Crystal record: BaLiAgGeSe4 (I-4)

BaLiAgGeSe4 was built from BaAg2GeSe4 (I222) by replacing 50% of the Ag by Li in an ordered pattern.

Method
Structure relaxed by PBEsol in our DFT code. Also run on that structure: the hybrid HSE06 (VASP). Relaxed separately: the machine-learned potential MACE-MPA-0.

Computing times, on virtual CPUs of a shared Intel Xeon (Granite Rapids) server
Method | k-points | One run
PBEsol (our DFT code) | 5×5×5 | 41 s on 1 CPU
r2SCAN+D3(BJ)-ATM (our DFT code) | 5×5×5 | 70 s on 1 CPU
HSE06 (VASP) | 3×3×3 | not given
MACE-MPA-0 | n/a | under 1 s on 1 CPU
One run is the wall time to compute the 8-atom cell from scratch, at fixed geometry with those k-points, plus any analysis of its bands, orbitals and charges, which differs between methods.

Structure
The crystal is tetragonal (I-4). Its primitive cell in extended XYZ format, in Å:
8
Lattice="-3.5003 3.5001 4.1355 3.5003 -3.5001 4.1355 3.5001 3.5003 -4.1355" pbc="T T T"
Ge 0 0 4.136
Se 4.843 2.105 -1.357
Se -1.343 1.396 2.779
Se 2.104 2.157 1.357
Se 1.396 1.343 5.492
Li 0 3.5 2.068
Ag 3.5 0 2.068
Ba 0 0 0

Ba has 8 Se at 3.30 to 3.39 Å; Li has 4 Se at 2.60 Å; Ag has 4 Se at 2.67 Å.

Properties
Property | Method and value
Band gap (eV) | PBEsol gives 0.60, HSE06 gives 1.53
Formation energy (eV/atom) | PBEsol gives −0.927, MACE-MPA-0 gives −0.941
Volume per atom (Å³) | PBEsol gives 25.33, MACE-MPA-0 gives 26.76
Bulk modulus (GPa) | PBEsol gives 39, MACE-MPA-0 gives 33
Harmonic-mean electron mass (m_e) | PBEsol gives 0.401
Harmonic-mean hole mass (m_e) | PBEsol gives 0.56

In PBEsol the gap is direct; the valence edge is mainly Se p and Ag d; the conduction edge is mainly Ge s and Se p.

Stability
At 0 K, PBEsol finds no imaginary vibration at the zone centre. Its PBEsol energy of mixing from BaAg2GeSe4 and BaLi2GeSe4 in the I222 structure is +3 meV/atom.